Monoclinic Hf2TaNb3C6 from first principles

Hf2TaNb3C6 was derived from Hf2TaTi3C6 (C2/m; itself made from TiC by substitution) by replacing Ti by Nb.

How was it computed?
The geometry is from r2SCAN (our DFT code, 500 eV cutoff) under symmetry constraints. Values from PBE (VASP) and the machine-learned potential MACE-MPA-0 follow a separate relaxation.

Computing times, on virtual CPUs of a shared Intel Xeon (Granite Rapids) server
Method | k-points | One run
r2SCAN (our DFT code) | 8×8×7 | 3.4 min on 2 CPUs
r2SCAN (VASP) | 8×8×7 | not given
PBE (VASP) | 8×8×7 | not given
revTPSS (VASP) | 8×8×7 | not given
MACE-MPA-0 | n/a | under 1 s on 1 CPU
One run is the wall time to compute the 12-atom cell from scratch, at fixed geometry with those k-points, plus any analysis of its bands, orbitals and charges, which differs between methods.

The density of states is a broadened average over interpolated bands, and can be 20% or more from the value at the Fermi level itself. The formation energy's elemental references include diamond-cubic C.

Where are the atoms?
The crystal is monoclinic (C2/m). Its primitive cell in POSCAR format:
Hf2TaNb3C6
1.0
2.7704 -4.7973 -0.0008
2.7704 4.7973 -0.0008
-1.8484 0 5.2333
C Nb Hf Ta
6 3 2 1
Direct
0.7513 0.7513 0.258
0.2487 0.2487 0.742
0.4165 0.087 0.2542
0.913 0.5835 0.7458
0.087 0.4165 0.2542
0.5835 0.913 0.7458
0 0 0
0.1677 0.8323 0.5
0.8323 0.1677 0.5
0.6671 0.3329 0
0.3329 0.6671 0
0.5 0.5 0.5

What is known of its stability?
At 0 K, MACE-MPA-0 finds no imaginary vibration at the zone centre.

What does the calculation predict?
Property | Method and value
Formation energy (eV/atom) | r2SCAN gives −0.873, PBE gives −0.777, MACE-MPA-0 gives −0.755
Volume per atom (Å³) | r2SCAN gives 11.59, PBE gives 11.63, MACE-MPA-0 gives 11.71
Bulk modulus (GPa) | MACE-MPA-0 gives 320
Density of states within 0.4 eV of E_F (states/eV per atom) | r2SCAN gives 0.29, PBE gives 0.31

It has no band gap in r2SCAN, and the states at the Fermi level are mainly Nb d and C p.